Relaxed structures: TiAg

In TiAg, one Ti atom in 16 was replaced by K or Y. All runs used one cell of 32 atoms, in which the atoms and the lattice relaxed.

K substituting for Ti in TiAg (P4/nmm), 1 in 16, relaxed in r2SCAN (VASP):
{"group": "I4mm", "cell": {"a": 8.259, "c": 16.63}, "sites": [["Ag", "2a", 0, 0, 0.1845], ["Ag", "2a", 0, 0, 0.6928], ["Ag", "4b", 0, 0.5, 0.193], ["Ag", "8c", 0.2489, 0.2489, 0.6878], ["Ag", "8d", 0, 0.2431, 0.5597], ["Ag", "8d", 0, 0.2755, 0.0674], ["K", "2a", 0, 0, 0.9613], ["Ti", "2a", 0, 0, 0.4281], ["Ti", "4b", 0, 0.5, 0.4291], ["Ti", "8c", 0.2443, 0.2443, 0.4286], ["Ti", "8d", 0, 0.2498, 0.3141], ["Ti", "8d", 0, 0.2547, 0.8146]]}

K substituting for Ti in TiAg (P4/nmm), 1 in 16, relaxed in PBEsol (VASP):
{"group": "I4mm", "cell": {"a": 8.155, "c": 16.411}, "sites": [["Ag", "2a", 0, 0, 0.1849], ["Ag", "2a", 0, 0, 0.6929], ["Ag", "4b", 0, 0.5, 0.1914], ["Ag", "8c", 0.2491, 0.2491, 0.6878], ["Ag", "8d", 0, 0.2447, 0.5608], ["Ag", "8d", 0, 0.2695, 0.067], ["K", "2a", 0, 0, 0.9552], ["Ti", "2a", 0, 0, 0.4295], ["Ti", "4b", 0, 0.5, 0.4302], ["Ti", "8c", 0.244, 0.244, 0.4296], ["Ti", "8d", 0, 0.2496, 0.3144], ["Ti", "8d", 0, 0.2565, 0.814]]}

Y substituting for Ti in TiAg (P4/nmm), 1 in 16, relaxed in r2SCAN (VASP):
{"group": "I4mm", "cell": {"a": 8.269, "c": 16.447}, "sites": [["Ag", "2a", 0, 0, 0.1845], ["Ag", "2a", 0, 0, 0.6918], ["Ag", "4b", 0, 0.5, 0.1914], ["Ag", "8c", 0.2493, 0.2493, 0.6883], ["Ag", "8d", 0, 0.2457, 0.5615], ["Ag", "8d", 0, 0.2652, 0.0654], ["Ti", "2a", 0, 0, 0.4304], ["Ti", "4b", 0, 0.5, 0.4305], ["Ti", "8c", 0.243, 0.243, 0.4304], ["Ti", "8d", 0, 0.2484, 0.3148], ["Ti", "8d", 0, 0.2538, 0.8153], ["Y", "2a", 0, 0, 0.9469]]}

Y substituting for Ti in TiAg (P4/nmm), 1 in 16, relaxed in PBEsol (VASP):
{"group": "I4mm", "cell": {"a": 8.184, "c": 16.202}, "sites": [["Ag", "2a", 0, 0, 0.1846], ["Ag", "2a", 0, 0, 0.6917], ["Ag", "4b", 0, 0.5, 0.1908], ["Ag", "8c", 0.2495, 0.2495, 0.6882], ["Ag", "8d", 0, 0.2462, 0.5621], ["Ag", "8d", 0, 0.2635, 0.0652], ["Ti", "2a", 0, 0, 0.4312], ["Ti", "4b", 0, 0.5, 0.4311], ["Ti", "8c", 0.2431, 0.2431, 0.431], ["Ti", "8d", 0, 0.2483, 0.3147], ["Ti", "8d", 0, 0.2545, 0.8147], ["Y", "2a", 0, 0, 0.9452]]}
